Relaxed structures: CdCoCl4

Biaxial strain was applied to CdCoCl4 in the (100) plane. Positive strain is tensile. Indices refer to the conventional cell of the ordered crystal (C2/m). On the hexagonal axes of the simpler crystal in which Co and Cd aren't told apart, (100) is of the type {0001}. The atoms and the rest of the lattice relaxed, so that the only stress is the imposed one.

CdCoCl4 (C2/m), -1.2% biaxial strain in the (100) plane, spin-polarized, relaxed in rev-vdW-DF2 (VASP):
{"group": "C2/m", "cell": {"a": 11.688, "b": 3.616, "c": 6.404, "beta": 100.73}, "sites": [["Cd", "2a", 0, 0, 0], ["Cl", "4i", 0.1174, 0, 0.3918], ["Cl", "4i", 0.1253, 0.5, 0.85], ["Co", "2d", 0, 0.5, 0.5]]}

CdCoCl4 (C2/m), +1.2% biaxial strain in the (100) plane, spin-polarized, relaxed in rev-vdW-DF2 (VASP):
{"group": "C2/m", "cell": {"a": 11.476, "b": 3.704, "c": 6.559, "beta": 101.31}, "sites": [["Cd", "2a", 0, 0, 0], ["Cl", "4i", 0.1165, 0, 0.3923], ["Cl", "4i", 0.1234, 0.5, 0.8495], ["Co", "2d", 0, 0.5, 0.5]]}

CdCoCl4 (C2/m), +2.4% biaxial strain in the (100) plane, spin-polarized, relaxed in rev-vdW-DF2 (VASP):
{"group": "C2/m", "cell": {"a": 11.368, "b": 3.747, "c": 6.637, "beta": 101.58}, "sites": [["Cd", "2a", 0, 0, 0], ["Cl", "4i", 0.1161, 0, 0.3925], ["Cl", "4i", 0.1224, 0.5, 0.8493], ["Co", "2d", 0, 0.5, 0.5]]}

CdCoCl4 (C2/m), +2.4% biaxial strain in the (100) plane, other dimensions held, spin-polarized, relaxed in rev-vdW-DF2 (VASP):
{"group": "C2/m", "cell": {"a": 11.593, "b": 3.747, "c": 6.637, "beta": 101.28}, "sites": [["Cd", "2a", 0, 0, 0], ["Cl", "4i", 0.1143, 0, 0.3916], ["Cl", "4i", 0.1204, 0.5, 0.8485], ["Co", "2d", 0, 0.5, 0.5]]}
